Relaxed structures: CuZnO2

Films of CuZnO2 with (110) faces were cut to different thicknesses. Each has the bulk's composition, and bare surfaces. Indices refer to the conventional cell of the ordered crystal (Pmma). On the tetragonal axes of the simpler crystal in which Zn and Cu aren't told apart, (110) is of the type {100}. The in-plane lattice was held at the bulk's, and all atoms relaxed.

CuZnO2 (Pmma), relaxed in PBEsol (VASP):
{"group": "Pmma", "cell": {"a": 5.485, "b": 5.498, "c": 3.378}, "sites": [["Cu", "2f", 0.25, 0.5, 0.953], ["O", "4g", 0, 0.2528, 0], ["Zn", "2e", 0.25, 0, 0.1003]]}

The (110) surface of CuZnO2 (Pmma), 3.9 Å film, relaxed in PBEsol (VASP):
8
Lattice="3.3683 0 0 0 7.7648 0 0 0 14.963" pbc="T T F"
O 2.526 1 6.783
O 2.526 4.819 6.886
Cu 2.526 2.862 7.083
Zn 2.526 6.811 7.056
Cu 0.842 1.032 7.88
Zn 0.842 4.848 7.907
O 0.842 6.84 8.077
O 0.842 2.894 8.18

The (110) surface of CuZnO2 (Pmma), 5.9 Å film, relaxed in PBEsol (VASP):
12
Lattice="3.3683 0 0 0 7.7648 0 0 0 16.9139" pbc="T T F"
Cu 3.035 2.954 6.859
Zn 3.034 6.776 7
O 3.034 1.193 7.136
O 3.035 4.746 7.076
O 1.35 6.913 7.869
Cu 1.35 0.979 8.457
Zn 1.35 4.862 8.457
O 1.35 2.811 9.045
O 3.034 0.765 9.778
O 3.035 4.977 9.838
Zn 3.034 2.947 9.914
Cu 3.035 6.769 10.055

The (110) surface of CuZnO2 (Pmma), 7.8 Å film, relaxed in PBEsol (VASP):
16
Lattice="3.3683 0 0 0 7.7648 0 0 0 18.8648" pbc="T T F"
Cu 1.541 2.88 7.036
O 1.812 1.009 7.051
O 1.526 4.856 7.125
Zn 1.45 6.851 7.286
Zn 3.192 4.694 8.238
O 3.151 6.919 8.472
Cu 2.903 1.044 8.573
O 2.71 2.854 8.824
O 0.659 4.934 10.041
Cu 0.465 6.744 10.292
O 0.217 0.868 10.393
Zn 0.176 3.094 10.627
Zn 1.918 0.937 11.579
O 1.842 2.932 11.739
Cu 1.827 4.908 11.829
O 1.556 6.779 11.814
